Magnetic moments of Cs3CoZn2F9 (P63/mmc)

The starting structure is that of RbZnF3 (P63/mmc), with the Zn on one of its sites replaced by Co, and Rb replaced by Cs.

VASP relaxed the atoms and the lattice in PBE+U, with PBE PAW potentials (F, Co, Zn, Cs_sv), a 520 eV cutoff, Gaussian smearing of 0.05 eV, U = 3.32 eV on Co d and 4×4×2 k-points along the computed cell's own vectors. r2SCAN was run once at that geometry, with no U, from the same starting spins. The spins are collinear and spin–orbit coupling is left out, so no moment has an orbital part. An atom's moment is the part within a sphere round it, so the atoms' moments needn't add up to the cell's. In a test, such moments on V to Ni lay typically 0.2 to 0.4 μB from measured ordered moments. In a test, a search of spin orders like the one below ended with antiparallel spins for three in four known antiferromagnets, and with parallel ones for seven in eight ferromagnets.

Computing times, on virtual CPUs of a shared Intel Xeon server
Method | k-points | Work | Runs | Total CPU time
PBE+U (VASP) | 4×4×2 | 1 cell of 30 atoms, relaxed | 8 | 17 h
r2SCAN (VASP) | 4×4×2 | 1 cell of 30 atoms, fixed geometry | 1 | 5.2 h
A total includes any relaxation, mostly from another method's geometry, and further runs for band edges, spin states, other properties or references, whose cells and meshes can differ.

The PBE+U formation energy is against the pure elements, each relaxed by the same method but with no U on Co. It includes the fitted corrections of Wang et al. (2021) that the Materials Project uses: −0.462 eV for each F and −1.638 eV for each Co. In a test on known compounds, such values lay typically 0.05 eV per atom from measured enthalpies, and over 0.18 in one case of ten. It doesn't show whether the crystal is stable against other compounds.

The crystal is hexagonal, P63/mmc (No. 194), with a = 6.188 Å, c = 14.914 Å. These and the sites are of the conventional cell, and the computed one has 30 atoms.

Element | Site | Position | Spin moment in PBE+U (μB) | Spin moment in r2SCAN (μB)
F | 12k | 0.1659, 0.3318, 0.0786 | 0.02 | 0.03
F | 6h | 0.0486, 0.5243, 1/4 | 0.00 | 0.00
Co | 2a | 0, 0, 0 | 2.80 | 2.78
Zn | 4f | 1/3, 2/3, 0.1524 | 0.01 | 0.01
Cs | 4f | 2/3, 1/3, 0.0966 | 0.00 | 0.00
Cs | 2b | 0, 0, 1/4 | 0.00 | 0.00

Net spin moment of the 30-atom cell: PBE+U gives 6.00 μB, r2SCAN gives 6.00 μB
Formation energy: PBE+U gives −2.729 eV/atom
Volume: PBE+U gives 16.48 Å³ per atom

In PBE+U the state given has parallel spins, and a gap at the computed k-points. Its spins started with sizes of 4 μB on Co. The crystal was first relaxed from a start with parallel spins, and one other pattern of signs was then tried at that geometry. The first state was taken further. The other had antiparallel spins that cancel, and lay within 1 meV per atom of Co of it, above or below. So small a difference leaves the true order open. While the symmetry was kept, the lowest of these states had partly filled d levels and no gap. So it was relaxed again with no symmetry, which lets the d orbitals fill otherwise. That lowered it by 61 meV per atom, and gave the structure and values here. The orders weren't compared again. Any distortions of under 0.02 Å were then averaged out.